Crystal record: Y2Si2Se7 (C2/m)

Y2Si2Se7 was derived from Y2Si2O7 (C2/m) by replacing O by Se.

Method
Structure relaxed by r2SCAN in our DFT code. Also run on that structure: the hybrid HSE06 (VASP). Relaxed separately: PBEsol (our DFT code) and the machine-learned potential SevenNet-l3i5.

Computing times, on virtual CPUs of a shared AMD EPYC server
Method | k-points | One run
r2SCAN (our DFT code) | 4×4×5 | 1.9 min on 1 CPU
PBEsol (our DFT code) | 4×4×5 | 83 s on 1 CPU
r2SCAN+rVV10 (VASP) | 4×4×5 | not given
DSH (VASP) | 2×2×3 | not given
HSE06 (VASP) | 2×2×3 | not given
SevenNet-l3i5 | n/a | under 1 s on 1 CPU
One run is the wall time to compute the 11-atom cell from scratch, at fixed geometry with those k-points, plus any analysis of its bands, orbitals and charges, which differs between methods. One run of DSH (VASP) leaves out the run for its permittivity.

A machine-learned potential finds that this structure, once disturbed, distorts and gains at least 69 meV per atom.

Structure
data_Y2Si2Se7
_symmetry_space_group_name_H-M 'C2/m'
_symmetry_Int_Tables_number 12
_cell_length_a 9.221
_cell_length_b 11.251
_cell_length_c 6.154
_cell_angle_alpha 90
_cell_angle_beta 101.92
_cell_angle_gamma 90
loop_
_atom_site_label
_atom_site_fract_x
_atom_site_fract_y
_atom_site_fract_z
Se1 0 0 0.5
Se2 0.6007 0 0.2683
Se3 0.251 0.1703 0.2254
Si1 0.2279 0 0.4122
Y1 0 0.3004 0

Y has 6 Se at 2.83 to 2.94 Å; Si has 4 Se at 2.25 to 2.28 Å.

Properties
Property | r2SCAN | HSE06 | PBEsol | SevenNet-l3i5
Band gap (eV) | 0.85 | 1.29 | 0.33 | n/a
Formation energy (eV/atom) | −1.080 | n/a | −0.892 | −0.918
Volume per atom (Å³) | 28.39 | n/a | 27.33 | 29.21
Bulk modulus (GPa) | n/a | n/a | 40 | 39
Harmonic-mean electron mass (m_e) | 0.325 | n/a | 0.295 | n/a
Harmonic-mean hole mass (m_e) | 0.59 | n/a | 0.41 | n/a

In r2SCAN the gap is indirect; the valence edge is mainly Se p; the conduction edge is mainly Si s, Y d and Se p.

Stability
At 0 K, r2SCAN finds it unstable, with imaginary vibration at the zone centre (down to 125i cm⁻¹).